Relaxed structures: Cu2CdSiSe4

One point defect at a time was put into Cu2CdSiSe4: Cu vacancy (site 2 of 2); Cd vacancy; Se interstitial. The perfect cell has 32 atoms. Its lattice was held, and the atoms relaxed.

A neutral Cu vacancy (site 2 of 2) in Cu2CdSiSe4 (I-4), 32-atom cell, relaxed in PBEsol (VASP):
{"group": "I-4", "cell": {"a": 7.93, "c": 22.484}, "sites": [["Cd", "4e", 0, 0, 0.2495], ["Cd", "4f", 0, 0.5, 0.0054], ["Cu", "2b", 0, 0, 0.5], ["Cu", "2c", 0, 0.5, 0.25], ["Cu", "2d", 0, 0.5, 0.75], ["Cu", "8g", 0.2382, 0.7523, 0.1221], ["Se", "8g", 0.0033, 0.7318, 0.3179], ["Se", "8g", 0.004, 0.2341, 0.5672], ["Se", "8g", 0.0091, 0.7307, 0.8181], ["Se", "8g", 0.0173, 0.2162, 0.064], ["Si", "8g", 0.2468, 0.7478, 0.3763]]}

A neutral Cd vacancy in Cu2CdSiSe4 (I-4), 32-atom cell, relaxed in PBEsol (VASP):
{"group": "I-4", "cell": {"a": 7.93, "c": 22.484}, "sites": [["Cd", "2a", 0, 0, 0], ["Cd", "2c", 0, 0.5, 0.25], ["Cd", "2d", 0, 0.5, 0.75], ["Cu", "4e", 0, 0, 0.2487], ["Cu", "4f", 0, 0.5, 0.5067], ["Cu", "8g", 0.239, 0.2474, 0.6216], ["Se", "8g", 0.0038, 0.2331, 0.8195], ["Se", "8g", 0.0081, 0.7278, 0.0669], ["Se", "8g", 0.0097, 0.7561, 0.5608], ["Se", "8g", 0.0103, 0.2302, 0.3178], ["Si", "8g", 0.2418, 0.748, 0.6216]]}

A neutral Se interstitial in Cu2CdSiSe4 (I-4), 32-atom cell, relaxed in PBEsol (VASP):
33
Lattice="-5.6076 -5.6076 0 -5.6076 5.6076 0 5.6076 0 -11.2418" pbc="T T T"
Cu 0.023 -5.348 -11.091
Se -4.182 -1.189 -9.768
Se -1.394 1.288 -9.824
Se -1.38 -4.166 -9.619
Se 1.234 -1.198 -9.636
Cu 0.052 2.802 -8.6
Si 2.81 0.031 -8.476
Si -2.777 0.047 -8.435
Cu -0.009 -2.731 -8.282
Se -1.508 4.136 -7.295
Se 1.533 1.469 -7.207
Se -1.586 -1.399 -7.078
Se -4.048 1.48 -7.133
Cu -2.738 2.869 -5.752
Cu -2.77 -2.904 -5.702
Cd -5.618 -0.055 -5.734
Cd 0.107 -0.049 -5.669
Se -4.183 -1.672 -4.269
Se -1.378 1.578 -4.293
Se -7.056 1.472 -4.168
Se -4.06 3.998 -4.167
Cu -2.65 -0.152 -3.337
Si -5.322 2.45 -3.01
Si -5.581 -2.88 -2.854
Cu -8.304 -0.108 -2.832
Se -4.165 0.895 -1.747
Se -4.31 -4.364 -1.599
Se -6.858 -1.48 -1.511
Se -1.836 -0.684 -1.213
Se -5.781 3.216 -0.954
Cu -5.629 -0.047 -0.051
Cd -2.93 2.638 -0.133
Cd -3.034 -2.746 -0.001
